Relaxed structures: TaMo3S8

A uniaxial stress strained TaMo3S8 along [0001]. Positive strain is tensile. The atoms and the rest of the lattice relaxed, so that the only stress is the imposed one.

TaMo3S8 (P-6m2), +1.5% uniaxial strain along [0001], relaxed in r2SCAN+D3(BJ):
{"group": "P-6m2", "cell": {"a": 3.208, "c": 24.949}, "sites": [["Mo", "1b", 0, 0, 0.5], ["Mo", "2i", "2/3", "1/3", 0.2504], ["S", "2g", 0, 0, 0.1886], ["S", "2g", 0, 0, 0.3122], ["S", "2i", "2/3", "1/3", 0.0637], ["S", "2i", "2/3", "1/3", 0.4382], ["Ta", "1a", 0, 0, 0]]}

TaMo3S8 (P-6m2), +1.5% uniaxial strain along [0001], relaxed in PBE+D3(BJ):
{"group": "P-6m2", "cell": {"a": 3.188, "c": 24.427}, "sites": [["Mo", "1b", 0, 0, 0.5], ["Mo", "2i", "2/3", "1/3", 0.2503], ["S", "2g", 0, 0, 0.1867], ["S", "2g", 0, 0, 0.3139], ["S", "2i", "2/3", "1/3", 0.0658], ["S", "2i", "2/3", "1/3", 0.4364], ["Ta", "1a", 0, 0, 0]]}

TaMo3S8 (P-6m2), +3% uniaxial strain along [0001], relaxed in r2SCAN+D3(BJ):
{"group": "P-6m2", "cell": {"a": 3.206, "c": 25.318}, "sites": [["Mo", "1b", 0, 0, 0.5], ["Mo", "2i", "2/3", "1/3", 0.2499], ["S", "2g", 0, 0, 0.1889], ["S", "2g", 0, 0, 0.3108], ["S", "2i", "2/3", "1/3", 0.0628], ["S", "2i", "2/3", "1/3", 0.439], ["Ta", "1a", 0, 0, 0]]}

TaMo3S8 (P-6m2), +3% uniaxial strain along [0001], relaxed in PBE+D3(BJ):
{"group": "P-6m2", "cell": {"a": 3.187, "c": 24.788}, "sites": [["Mo", "1b", 0, 0, 0.5], ["Mo", "2i", "2/3", "1/3", 0.2498], ["S", "2g", 0, 0, 0.187], ["S", "2g", 0, 0, 0.3125], ["S", "2i", "2/3", "1/3", 0.0649], ["S", "2i", "2/3", "1/3", 0.4372], ["Ta", "1a", 0, 0, 0]]}

TaMo3S8 (P-6m2), +4.5% uniaxial strain along [0001], relaxed in r2SCAN+D3(BJ):
{"group": "P-6m2", "cell": {"a": 3.206, "c": 25.686}, "sites": [["Mo", "1b", 0, 0, 0.5], ["Mo", "2i", "2/3", "1/3", 0.2496], ["S", "2g", 0, 0, 0.1895], ["S", "2g", 0, 0, 0.3098], ["S", "2i", "2/3", "1/3", 0.062], ["S", "2i", "2/3", "1/3", 0.4398], ["Ta", "1a", 0, 0, 0]]}

TaMo3S8 (P-6m2), +4.5% uniaxial strain along [0001], relaxed in PBE+D3(BJ):
{"group": "P-6m2", "cell": {"a": 3.187, "c": 25.149}, "sites": [["Mo", "1b", 0, 0, 0.5], ["Mo", "2i", "2/3", "1/3", 0.2491], ["S", "2g", 0, 0, 0.1872], ["S", "2g", 0, 0, 0.311], ["S", "2i", "2/3", "1/3", 0.064], ["S", "2i", "2/3", "1/3", 0.4381], ["Ta", "1a", 0, 0, 0]]}

TaMo3S8 (P-6m2), +4.5% uniaxial strain along [0001], other dimensions held, relaxed in r2SCAN+D3(BJ):
{"group": "P-6m2", "cell": {"a": 3.209, "c": 25.686}, "sites": [["Mo", "1b", 0, 0, 0.5], ["Mo", "2i", "2/3", "1/3", 0.2496], ["S", "2g", 0, 0, 0.1895], ["S", "2g", 0, 0, 0.3098], ["S", "2i", "2/3", "1/3", 0.0619], ["S", "2i", "2/3", "1/3", 0.4399], ["Ta", "1a", 0, 0, 0]]}

TaMo3S8 (P-6m2), +4.5% uniaxial strain along [0001], other dimensions held, relaxed in PBE+D3(BJ):
{"group": "P-6m2", "cell": {"a": 3.189, "c": 25.149}, "sites": [["Mo", "1b", 0, 0, 0.5], ["Mo", "2i", "2/3", "1/3", 0.2491], ["S", "2g", 0, 0, 0.1872], ["S", "2g", 0, 0, 0.311], ["S", "2i", "2/3", "1/3", 0.064], ["S", "2i", "2/3", "1/3", 0.4381], ["Ta", "1a", 0, 0, 0]]}
